Ti3MoGa2 (P4/mmm)

The starting structure is a calculated one from the Alexandria database (agm003416986).

How was it computed?
Our DFT code relaxed the cell in r2SCAN, with our DFT code's soft PAW datasets, plane waves to 500 eV, Gaussian smearing of 0.1 eV. A copy was also relaxed with PBEsol (our DFT code).

Computing times, on virtual CPUs of a shared AMD EPYC server
Method | k-points | One run
r2SCAN (our DFT code) | 12×12×4 | 44 s on 1 CPU
PBEsol (our DFT code) | 12×12×4 | 31 s on 1 CPU
r2SCAN+rVV10 (VASP) | 12×12×4 | not given
mBEEF (VASP) | 12×12×4 | not given
HSE06 (our DFT code) | 10×10×3 | 34 s on 4 CPUs
HISS (our DFT code) | 10×10×3 | 37 s on 4 CPUs
One run is the wall time to compute the 6-atom cell from scratch, at fixed geometry with those k-points, plus any analysis of its bands, orbitals and charges, which differs between methods.

The plasma energy is the unscreened one, from the bands' slopes on the Fermi surface, which was sampled on a fine grid of its own, and not on the k-mesh. It is not the plasmon's energy, which is shifted by transitions between bands. Among metals that have been measured, Drude fits to optical data mostly come within 10% of such values for simple and noble metals. They are up to about 40% lower for transition metals and their compounds, and lower still for strongly correlated ones. The mean over directions is a root mean square, and can be far from the value in any one direction: here the values in the basal plane and along c differ by a factor of up to 1.6. The product ρλ of resistivity and mean free path follows from the Fermi surface alone, which was sampled on a fine grid of its own, and not on the k-mesh. It assumes one mean free path λ for all electrons, and gives neither ρ nor λ by itself. The smaller it is, the less resistivity a thin film's or wire's surfaces add. As a guide to real films it is rough: among metals that have been measured, fits to resistivity against thickness match it for some, and are larger for most, at times tenfold. The mean over directions is a harmonic one, and can be far from the value in any one direction: here the values in the basal plane and along c differ by a factor of up to 2.4.

Where are the atoms?
{"space_group": "P4/mmm (No. 123)", "abc_angstrom": [3.221, 3.221, 9.098], "angles": [90, 90, 90], "sites": [["Ti", "1a", 0, 0, 0], ["Ti", "2g", 0, 0, 0.3405], ["Ga", "2h", 0.5, 0.5, 0.1761], ["Mo", "1d", 0.5, 0.5, 0.5]]}

What does the calculation predict?
Formation energy (eV/atom): r2SCAN gives −0.439, PBEsol gives −0.435
Volume per atom (Å³): r2SCAN gives 15.73, PBEsol gives 15.36
Drude plasma energy (mean over directions), in eV: r2SCAN gives 2.22, PBEsol gives 2.30
Resistivity times mean free path, ρλ (mean over directions), in 10⁻¹⁶ Ω m²: r2SCAN gives 25.9, PBEsol gives 24.3

It has no band gap in r2SCAN, and the states at the Fermi level are mainly Ti d. It has none in HSE06 or HISS either.

What is known of its stability?
At 0 K, PBEsol finds an imaginary vibration in a supercell of 192 atoms, which may only come from too few k-points, though PBEsol in the program VASP finds no imaginary vibration at the zone centre.